Relaxed structures: Sc3RuIr2Ga3

In Sc3RuIr2Ga3, every Ga atom was replaced by Al, In or Pb. Each began in the structure of Sc3RuIr2Ga3, and the atoms and the lattice relaxed within its symmetry.

Sc3RuIr2Ga3 (P-62m), relaxed in r2SCAN (VASP):
{"group": "P-62m", "cell": {"a": 7.327, "c": 3.204}, "sites": [["Ga", "3g", 0, 0.2766, 0.5], ["Ir", "2d", "1/3", "2/3", 0.5], ["Ru", "1a", 0, 0, 0], ["Sc", "3f", 0, 0.6125, 0]]}

Sc3RuIr2Al3 (P-62m), relaxed in PBEsol (GPAW):
{"group": "P-62m", "cell": {"a": 7.315, "c": 3.178}, "sites": [["Al", "3g", 0, 0.2743, 0.5], ["Ir", "2d", "1/3", "2/3", 0.5], ["Ru", "1a", 0, 0, 0], ["Sc", "3f", 0, 0.6106, 0]]}

Sc3RuIr2In3 (P-62m), relaxed in PBEsol (GPAW):
{"group": "P-62m", "cell": {"a": 7.641, "c": 3.217}, "sites": [["In", "3g", 0, 0.281, 0.5], ["Ir", "2d", "1/3", "2/3", 0.5], ["Ru", "1a", 0, 0, 0], ["Sc", "3f", 0, 0.6121, 0]]}

Sc3RuIr2Pb3 (P-62m), relaxed in PBEsol (GPAW):
{"group": "P-62m", "cell": {"a": 7.749, "c": 3.266}, "sites": [["Ir", "2d", "1/3", "2/3", 0.5], ["Pb", "3g", 0, 0.2823, 0.5], ["Ru", "1a", 0, 0, 0], ["Sc", "3f", 0, 0.6095, 0]]}

Sc3RuIr2Al3 (P-62m), held on the lattice of Sc3RuIr2Ga3, relaxed in r2SCAN (VASP):
{"group": "P-62m", "cell": {"a": 7.327, "c": 3.204}, "sites": [["Al", "3g", 0, 0.2718, 0.5], ["Ir", "2d", "1/3", "2/3", 0.5], ["Ru", "1a", 0, 0, 0], ["Sc", "3f", 0, 0.6087, 0]]}

Sc3RuIr2Al3 (P-62m), held on the lattice of Sc3RuIr2Ga3, relaxed in PBEsol (GPAW):
{"group": "P-62m", "cell": {"a": 7.308, "c": 3.149}, "sites": [["Al", "3g", 0, 0.2751, 0.5], ["Ir", "2d", "1/3", "2/3", 0.5], ["Ru", "1a", 0, 0, 0], ["Sc", "3f", 0, 0.6116, 0]]}
